Relaxed structures from a DFT study of interstitial Li in Ge (Fd-3m)

They can include metastable forms, forms that only their symmetry keeps from distorting, and reference structures, such as a clean host or a free molecule. Many lattices were held, and may come from another functional.

A supercell with the defect (64 Ge and 1 Li atoms, charge +1), relaxed in r2SCAN:
65
Lattice="0 0 11.3609 0 -11.3609 0 11.3609 0 0" pbc="T T T"
Ge 6.386 -10.659 0.719
Ge 3.554 -7.803 0.719
Ge 0.718 -4.967 0.719
Ge 6.38 -4.96 0.703
Ge 3.56 -2.14 0.704
Ge 9.222 -2.134 0.719
Ge 0.757 -10.699 0.759
Ge 9.183 -7.763 0.759
Ge 4.97 -9.231 2.129
Ge 2.134 -6.387 2.135
Ge 4.971 -3.55 2.135
Ge 10.651 -3.55 2.129
Ge 7.807 -0.713 2.135
Ge 10.651 -9.231 2.155
Ge 7.773 -6.352 2.168
Ge 2.168 -0.748 2.169
Ge 9.222 -10.659 3.555
Ge 3.56 -10.644 3.561
Ge 0.718 -7.803 3.555
Ge 6.38 -7.817 3.56
Ge 3.552 -4.969 3.553
Ge 9.237 -4.96 3.561
Ge 0.703 -2.14 3.56
Ge 6.389 -2.131 3.553
Ge 2.129 -9.231 4.971
Ge 7.811 -9.23 4.971
Ge 4.97 -6.387 4.971
Ge 10.65 -6.392 4.971
Ge 2.134 -3.55 4.971
Ge 7.807 -3.55 4.972
Ge 4.97 -0.714 4.971
Ge 10.651 -0.708 4.971
Ge 0.718 -10.659 6.388
Ge 6.38 -10.643 6.381
Ge 3.56 -7.817 6.381
Ge 9.222 -7.802 6.387
Ge 0.702 -4.96 6.381
Ge 6.389 -4.969 6.39
Ge 3.551 -2.131 6.39
Ge 9.238 -2.14 6.382
Ge 4.97 -9.23 7.813
Ge 10.651 -9.23 7.788
Ge 2.167 -6.353 7.773
Ge 7.807 -6.387 7.808
Ge 4.97 -3.55 7.807
Ge 10.651 -3.55 7.813
Ge 2.134 -0.713 7.808
Ge 7.773 -0.747 7.774
Ge 3.554 -10.658 9.224
Ge 9.183 -10.698 9.185
Ge 0.758 -7.763 9.184
Ge 6.386 -7.802 9.223
Ge 3.559 -4.961 9.238
Ge 9.222 -4.966 9.224
Ge 0.719 -2.134 9.224
Ge 6.38 -2.139 9.238
Ge 2.154 -9.231 10.652
Ge 7.786 -9.231 10.652
Li 10.651 -9.23 10.652
Ge 4.97 -6.392 10.651
Ge 10.651 -6.367 10.652
Ge 2.129 -3.551 10.652
Ge 7.811 -3.55 10.651
Ge 4.97 -0.709 10.652
Ge 10.651 -0.734 10.652

A supercell with the defect (216 Ge and 1 Li atoms, charge +1), relaxed in r2SCAN:
217
Lattice="0 0 17.0413 0 -17.0413 0 17.0413 0 0" pbc="T T T"
Ge 6.395 -16.333 0.71
Ge 12.063 -16.341 0.719
Ge 3.559 -13.483 0.718
Ge 9.227 -13.491 0.711
Ge 0.718 -10.643 0.719
Ge 6.393 -10.649 0.712
Ge 12.056 -10.637 0.702
Ge 3.553 -7.809 0.711
Ge 9.228 -7.808 0.709
Ge 14.911 -7.807 0.711
Ge 0.712 -4.974 0.71
Ge 6.393 -4.974 0.709
Ge 12.069 -4.973 0.711
Ge 3.565 -2.145 0.7
Ge 9.229 -2.133 0.711
Ge 14.902 -2.139 0.718
Ge 0.759 -16.38 0.758
Ge 14.859 -13.44 0.761
Ge 4.976 -14.911 2.132
Ge 10.643 -14.909 2.132
Ge 2.134 -12.065 2.136
Ge 7.809 -12.068 2.133
Ge 4.971 -9.228 2.132
Ge 10.643 -9.222 2.136
Ge 16.329 -9.223 2.133
Ge 2.131 -6.39 2.132
Ge 7.809 -6.389 2.133
Ge 13.488 -6.389 2.133
Ge 4.976 -3.556 2.135
Ge 10.648 -3.551 2.132
Ge 16.331 -3.556 2.131
Ge 7.81 -0.711 2.132
Ge 13.485 -0.714 2.136
Ge 16.329 -14.91 2.157
Ge 13.446 -12.027 2.175
Ge 2.171 -0.75 2.171
Ge 3.565 -16.324 3.564
Ge 9.229 -16.334 3.552
Ge 14.902 -16.34 3.558
Ge 0.719 -13.482 3.558
Ge 6.393 -13.49 3.552
Ge 12.056 -13.499 3.565
Ge 3.555 -10.647 3.554
Ge 9.229 -10.649 3.552
Ge 14.918 -10.636 3.565
Ge 0.713 -7.809 3.552
Ge 6.391 -7.81 3.551
Ge 12.07 -7.808 3.552
Ge 3.552 -4.973 3.551
Ge 9.23 -4.972 3.551
Ge 14.91 -4.973 3.552
Ge 0.703 -2.144 3.563
Ge 6.394 -2.132 3.551
Ge 12.067 -2.136 3.554
Ge 2.13 -14.911 4.978
Ge 7.81 -14.91 4.972
Ge 13.489 -14.909 4.978
Ge 4.971 -12.07 4.973
Ge 10.643 -12.065 4.979
Ge 16.329 -12.069 4.978
Ge 2.13 -9.229 4.973
Ge 7.808 -9.228 4.973
Ge 13.485 -9.222 4.979
Ge 4.97 -6.39 4.973
Ge 10.648 -6.388 4.973
Ge 16.33 -6.39 4.972
Ge 2.133 -3.556 4.978
Ge 7.811 -3.551 4.973
Ge 13.49 -3.551 4.973
Ge 4.977 -0.713 4.978
Ge 10.649 -0.71 4.973
Ge 16.331 -0.71 4.978
Ge 0.711 -16.332 6.393
Ge 6.394 -16.332 6.392
Ge 12.069 -16.334 6.392
Ge 3.553 -13.49 6.392
Ge 9.228 -13.492 6.393
Ge 14.911 -13.49 6.394
Ge 6.391 -10.65 6.391
Ge 0.713 -10.649 6.392
Ge 12.07 -10.649 6.393
Ge 3.552 -7.811 6.39
Ge 9.231 -7.811 6.391
Ge 14.912 -7.808 6.393
Ge 0.711 -4.974 6.392
Ge 6.392 -4.972 6.39
Ge 12.071 -4.971 6.391
Ge 3.553 -2.132 6.392
Ge 9.231 -2.132 6.391
Ge 14.91 -2.133 6.392
Ge 4.971 -14.911 7.811
Ge 10.649 -14.91 7.811
Ge 16.33 -14.91 7.812
Ge 2.131 -12.069 7.811
Ge 7.809 -12.069 7.812
Ge 13.489 -12.068 7.812
Ge 4.97 -9.229 7.811
Ge 10.648 -9.228 7.813
Ge 16.33 -9.229 7.812
Ge 2.131 -6.39 7.811
Ge 7.81 -6.39 7.812
Ge 13.489 -6.389 7.812
Ge 4.971 -3.551 7.812
Ge 10.649 -3.551 7.811
Ge 16.33 -3.551 7.811
Ge 2.131 -0.711 7.811
Ge 7.81 -0.711 7.811
Ge 13.489 -0.711 7.811
Ge 3.554 -16.335 9.227
Ge 9.229 -16.332 9.227
Ge 14.911 -16.333 9.227
Ge 0.712 -13.491 9.227
Ge 6.393 -13.492 9.228
Ge 12.069 -13.49 9.228
Ge 3.552 -10.65 9.228
Ge 9.23 -10.651 9.23
Ge 14.91 -10.649 9.229
Ge 0.711 -7.809 9.227
Ge 6.392 -7.811 9.229
Ge 12.071 -7.81 9.23
Ge 3.552 -4.973 9.228
Ge 9.231 -4.972 9.23
Ge 14.912 -4.973 9.228
Ge 0.713 -2.134 9.227
Ge 6.393 -2.133 9.228
Ge 12.071 -2.132 9.228
Ge 2.131 -14.911 10.644
Ge 7.81 -14.911 10.65
Ge 13.489 -14.911 10.645
Ge 4.976 -12.067 10.646
Ge 10.648 -12.07 10.65
Ge 16.331 -12.07 10.646
Ge 2.133 -9.224 10.646
Ge 2.131 -3.552 10.649
Ge 13.487 -3.556 10.646
Ge 4.972 -0.711 10.649
Ge 10.644 -0.713 10.645
Ge 16.331 -0.711 10.644
Ge 7.81 -9.229 10.651
Ge 13.49 -9.229 10.65
Ge 4.971 -6.39 10.65
Ge 10.649 -6.39 10.651
Ge 16.33 -6.39 10.65
Ge 7.81 -3.551 10.65
Ge 0.721 -16.342 12.061
Ge 6.394 -16.335 12.067
Ge 12.058 -16.325 12.057
Ge 3.565 -13.501 12.057
Ge 9.229 -13.49 12.068
Ge 14.902 -13.483 12.063
Ge 6.393 -10.65 12.069
Ge 0.703 -10.638 12.057
Ge 12.067 -10.647 12.066
Ge 3.553 -7.81 12.069
Ge 9.231 -7.811 12.069
Ge 14.91 -7.81 12.068
Ge 0.713 -4.974 12.067
Ge 6.393 -4.973 12.068
Ge 12.071 -4.973 12.069
Ge 3.557 -2.137 12.064
Ge 9.23 -2.133 12.068
Ge 14.921 -2.145 12.057
Ge 4.978 -14.911 13.49
Ge 10.644 -14.911 13.491
Ge 16.332 -14.912 13.465
Ge 7.81 -12.069 13.49
Ge 13.485 -12.065 13.487
Ge 2.171 -12.03 13.451
Ge 4.976 -9.224 13.488
Ge 10.649 -9.228 13.491
Ge 16.331 -9.224 13.492
Ge 2.131 -6.39 13.49
Ge 7.81 -6.39 13.49
Ge 13.489 -6.39 13.491
Ge 4.972 -3.552 13.49
Ge 10.644 -3.556 13.488
Ge 16.331 -3.557 13.49
Ge 13.45 -0.751 13.45
Ge 2.136 -0.716 13.485
Ge 7.81 -0.711 13.49
Ge 14.863 -16.38 14.863
Ge 3.561 -16.343 14.9
Ge 9.228 -16.333 14.91
Ge 6.395 -13.491 14.91
Ge 12.063 -13.483 14.902
Ge 0.759 -13.444 14.863
Ge 3.564 -10.638 14.918
Ge 9.229 -10.649 14.909
Ge 14.902 -10.643 14.902
Ge 0.711 -7.808 14.91
Ge 6.394 -7.809 14.911
Ge 12.069 -7.809 14.909
Ge 3.554 -4.974 14.907
Ge 9.229 -4.974 14.91
Ge 14.911 -4.974 14.91
Ge 0.721 -2.14 14.9
Ge 6.394 -2.134 14.907
Ge 12.058 -2.144 14.918
Ge 2.157 -14.912 16.331
Ge 7.81 -14.91 16.332
Ge 13.464 -14.91 16.333
Li 16.332 -14.913 16.331
Ge 4.976 -12.069 16.332
Ge 10.643 -12.069 16.333
Ge 16.329 -12.045 16.333
Ge 2.13 -9.224 16.332
Ge 7.81 -9.229 16.332
Ge 13.489 -9.223 16.333
Ge 4.971 -6.39 16.332
Ge 10.649 -6.39 16.332
Ge 16.331 -6.39 16.332
Ge 2.131 -3.557 16.331
Ge 7.81 -3.551 16.332
Ge 13.489 -3.556 16.331
Ge 4.978 -0.711 16.332
Ge 10.644 -0.71 16.332
Ge 16.332 -0.737 16.331

A supercell with the defect (64 Ge and 1 Li atoms, charge +1), relaxed in HSE06 with r2SCAN's correction to the forces for the k-mesh:
65
Lattice="0 0 11.3504 0 -11.3504 0 11.3504 0 0" pbc="T T T"
Ge 6.382 -10.65 0.716
Ge 3.551 -7.796 0.717
Ge 0.718 -4.964 0.716
Ge 6.376 -4.957 0.702
Ge 3.557 -2.139 0.702
Ge 9.215 -2.132 0.717
Ge 0.758 -10.689 0.756
Ge 9.176 -7.757 0.756
Ge 4.965 -9.222 2.127
Ge 2.131 -6.38 2.134
Ge 4.965 -3.546 2.134
Ge 10.64 -3.547 2.127
Ge 7.799 -0.712 2.133
Ge 10.64 -9.222 2.151
Ge 7.764 -6.346 2.168
Ge 2.165 -0.747 2.168
Ge 9.215 -10.65 3.55
Ge 0.718 -7.797 3.549
Ge 3.549 -4.965 3.548
Ge 6.384 -2.13 3.548
Ge 3.558 -10.635 3.556
Ge 6.375 -7.812 3.556
Ge 9.23 -4.957 3.556
Ge 0.702 -2.139 3.556
Ge 2.125 -9.222 4.967
Ge 7.804 -9.222 4.967
Ge 4.964 -6.38 4.967
Ge 10.64 -6.387 4.967
Ge 2.131 -3.546 4.967
Ge 7.799 -3.547 4.967
Ge 4.965 -0.713 4.967
Ge 10.64 -0.707 4.967
Ge 0.717 -10.65 6.381
Ge 6.375 -10.635 6.375
Ge 3.557 -7.812 6.374
Ge 9.215 -7.797 6.381
Ge 0.703 -4.958 6.374
Ge 6.384 -4.965 6.383
Ge 3.549 -2.13 6.384
Ge 9.23 -2.139 6.375
Ge 4.965 -9.222 7.806
Ge 10.64 -9.221 7.783
Ge 7.799 -6.38 7.801
Ge 2.165 -6.346 7.767
Ge 4.965 -3.546 7.801
Ge 10.64 -3.547 7.806
Ge 2.13 -0.712 7.802
Ge 7.764 -0.746 7.767
Ge 9.176 -10.689 9.175
Ge 3.551 -10.649 9.214
Ge 0.757 -7.758 9.175
Ge 6.382 -7.797 9.214
Ge 3.557 -4.957 9.229
Ge 9.215 -4.964 9.214
Ge 0.718 -2.132 9.214
Ge 6.375 -2.139 9.229
Ge 2.149 -9.221 10.643
Ge 7.781 -9.222 10.642
Li 10.641 -9.222 10.642
Ge 4.965 -6.386 10.642
Ge 10.64 -6.362 10.642
Ge 2.125 -3.547 10.642
Ge 7.804 -3.546 10.642
Ge 4.964 -0.707 10.643
Ge 10.64 -0.73 10.642

A supercell with the defect (64 Ge and 1 Li atoms, charge +1), relaxed in PBEsol with r2SCAN's correction to the forces for the k-mesh:
65
Lattice="0 0 11.4023 0 -11.4023 0 11.4023 0 0" pbc="T T T"
Ge 6.412 -10.698 0.719
Ge 3.567 -7.832 0.72
Ge 0.72 -4.988 0.719
Ge 6.405 -4.979 0.704
Ge 3.575 -2.15 0.703
Ge 9.257 -2.141 0.719
Ge 0.765 -10.742 0.763
Ge 9.215 -7.79 0.762
Ge 4.988 -9.264 2.136
Ge 2.14 -6.409 2.143
Ge 4.988 -3.563 2.143
Ge 10.689 -3.562 2.136
Ge 7.834 -0.716 2.142
Ge 10.689 -9.265 2.158
Ge 7.797 -6.371 2.182
Ge 2.18 -0.754 2.182
Ge 3.575 -10.681 3.574
Ge 9.257 -10.698 3.564
Ge 0.72 -7.834 3.564
Ge 6.404 -7.849 3.573
Ge 3.565 -4.988 3.564
Ge 9.275 -4.978 3.574
Ge 0.705 -2.149 3.574
Ge 6.413 -2.14 3.564
Ge 2.132 -9.264 4.99
Ge 7.841 -9.264 4.99
Ge 4.987 -6.409 4.99
Ge 10.689 -6.416 4.99
Ge 2.141 -3.562 4.99
Ge 7.833 -3.563 4.99
Ge 4.987 -0.717 4.99
Ge 10.688 -0.708 4.99
Ge 0.719 -10.698 6.412
Ge 6.404 -10.683 6.403
Ge 3.574 -7.85 6.402
Ge 9.257 -7.833 6.411
Ge 0.705 -4.979 6.403
Ge 6.413 -4.989 6.412
Ge 9.274 -2.15 6.402
Ge 3.564 -2.14 6.413
Ge 4.987 -9.264 7.843
Ge 10.688 -9.262 7.822
Ge 2.18 -6.372 7.798
Ge 7.834 -6.41 7.836
Ge 4.987 -3.562 7.836
Ge 10.689 -3.563 7.844
Ge 7.797 -0.754 7.798
Ge 2.139 -0.715 7.838
Ge 9.214 -10.74 9.214
Ge 0.764 -7.789 9.213
Ge 3.565 -10.697 9.257
Ge 6.412 -7.833 9.257
Ge 3.575 -4.978 9.273
Ge 9.257 -4.988 9.256
Ge 0.72 -2.141 9.257
Ge 6.404 -2.149 9.272
Ge 2.157 -9.263 10.692
Ge 7.819 -9.263 10.691
Li 10.693 -9.267 10.688
Ge 4.988 -6.416 10.691
Ge 10.688 -6.394 10.69
Ge 2.133 -3.562 10.691
Ge 7.841 -3.563 10.69
Ge 4.987 -0.708 10.691
Ge 10.688 -0.731 10.692
